Relaxed structures: In2GaP2As

In In2GaP2As, every Ga atom was replaced by B or Al. Each began in the structure of In2GaP2As, and the atoms and the lattice relaxed within its symmetry.

In2GaP2As (Imm2), relaxed in PBE (GPAW):
{"group": "Imm2", "cell": {"a": 4.164, "b": 12.46, "c": 5.9}, "sites": [["As", "2b", 0, 0.5, 0.2726], ["Ga", "2a", 0, 0, 0.0115], ["In", "4d", 0, 0.3317, 0.9941], ["P", "4d", 0, 0.1604, 0.2389]]}

In2BP2As (Imm2), relaxed in PBEsol (VASP):
{"group": "Imm2", "cell": {"a": 3.835, "b": 11.526, "c": 5.638}, "sites": [["As", "2b", 0, 0.5, 0.3198], ["B", "2a", 0, 0, 0.0215], ["In", "4d", 0, 0.3362, 0.9952], ["P", "4d", 0, 0.1426, 0.2092]]}

In2BP2As (Imm2), relaxed in PBE (GPAW):
{"group": "Imm2", "cell": {"a": 3.889, "b": 11.648, "c": 5.699}, "sites": [["As", "2b", 0, 0.5, 0.3199], ["B", "2a", 0, 0, 0.0235], ["In", "4d", 0, 0.3363, 0.9941], ["P", "4d", 0, 0.1425, 0.2092]]}

In2AlP2As (Imm2), relaxed in PBEsol (VASP):
{"group": "Imm2", "cell": {"a": 4.113, "b": 12.278, "c": 5.81}, "sites": [["Al", "2a", 0, 0, 0.9892], ["As", "2b", 0, 0.5, 0.7248], ["In", "4d", 0, 0.3321, 0.0058], ["P", "4d", 0, 0.1597, 0.7622]]}

In2AlP2As (Imm2), held on the lattice of In2GaP2As, relaxed in PBEsol (VASP):
{"group": "Imm2", "cell": {"a": 4.103, "b": 12.271, "c": 5.816}, "sites": [["Al", "2a", 0, 0, 0.9891], ["As", "2b", 0, 0.5, 0.725], ["In", "4d", 0, 0.3321, 0.0056], ["P", "4d", 0, 0.1597, 0.7623]]}

In2AlP2As (Imm2), held on the lattice of In2GaP2As, relaxed in PBE (GPAW):
{"group": "Imm2", "cell": {"a": 4.164, "b": 12.459, "c": 5.9}, "sites": [["Al", "2a", 0, 0, 0.9882], ["As", "2b", 0, 0.5, 0.7242], ["In", "4d", 0, 0.3321, 0.0058], ["P", "4d", 0, 0.1594, 0.763]]}
